Orthorhombic CoPd2 from first principles

The starting structure is a calculated one, made by putting other elements into a structure from the Materials Project or the Crystallography Open Database and relaxing it with the learned potential PET-OMat.

VASP relaxed the cell in PBEsol, with PBE PAW potentials (Co, Pd), a 450 eV cutoff, Gaussian smearing of 0.1 eV. A copy was also relaxed with the machine-learned potential SevenNet-0.

Computing times, on virtual CPUs of a shared Intel Xeon server
Method | k-points | One run
PBEsol (VASP) | 15×15×15 | not given
MS-B86bl (VASP) | 15×15×15 | not given
r2SCAN (VASP) | 15×15×15 | not given
SevenNet-0 | n/a | under 1 s on 1 CPU
PBEsol+DMFT (w2dynamics) | 16×16×16 | 13 min on 8 CPUs
One run is the wall time to compute the 3-atom cell from scratch, at fixed geometry with those k-points, plus any analysis of its bands, orbitals and charges, which differs between methods. DMFT's k-points and times are for primitive cells, which can have fewer atoms, and one run covers its bands and all the iterations of its loop.

The anisotropy is the energy with the spins across an axis, as a mean over such directions, less that with them along it. Here that axis is the orthorhombic axis of 8.08 Å. It is the spin-orbit part alone, with no dipolar or shape energy, for a perfectly ordered crystal at 0 K, from the magnetic force theorem on a finer k-mesh than the one listed (in the first method, 24×24×24). In tests on 17 metals, PBEsol gave the measured sign for 16, but came within a factor of two for only 10. Bulk CoPd2 was computed with parallel spins. At its relaxed geometry under PBEsol, the lower of two antiparallel starts ends about 115 meV per magnetic atom higher, and no other order was tried.

data_CoPd2
_symmetry_space_group_name_H-M 'Immm'
_symmetry_Int_Tables_number 71
_cell_length_a 2.679
_cell_length_b 3.702
_cell_length_c 8.083
_cell_angle_alpha 90
_cell_angle_beta 90
_cell_angle_gamma 90
loop_
_atom_site_label
_atom_site_fract_x
_atom_site_fract_y
_atom_site_fract_z
Co1 0 0 0
Pd1 0 0 0.3383

Formation energy (eV/atom): PBEsol gives 0.044, SevenNet-0 gives 0.061
Spin moment per atom (μB): PBEsol gives 0.88
Volume per atom (Å³): PBEsol gives 13.36, SevenNet-0 gives 14.20
Magnetocrystalline anisotropy (positive for an easy axis), in meV/atom: PBEsol gives 0.011

It has no band gap in PBEsol, and the states at the Fermi level are mainly Co d and Pd d. Dynamical mean-field theory (PBEsol+DMFT in w2dynamics; U = 7.3 eV and J = 0.88 eV on Co d; U = 5.1 eV and J = 0.7 eV on Pd d) describes the paramagnet at 600 K. Such results depend on U and J. The paramagnet is a bad metal, in which d electrons of Co scatter too strongly to form quasiparticles, so it has no mass enhancement. It has unscreened d moments of up to 1.9 μB.

At 0 K, PBEsol finds no imaginary vibration at the zone centre, though SevenNet-0 finds a vibration that is very soft or unstable. In PBEsol it is unstable against its elements.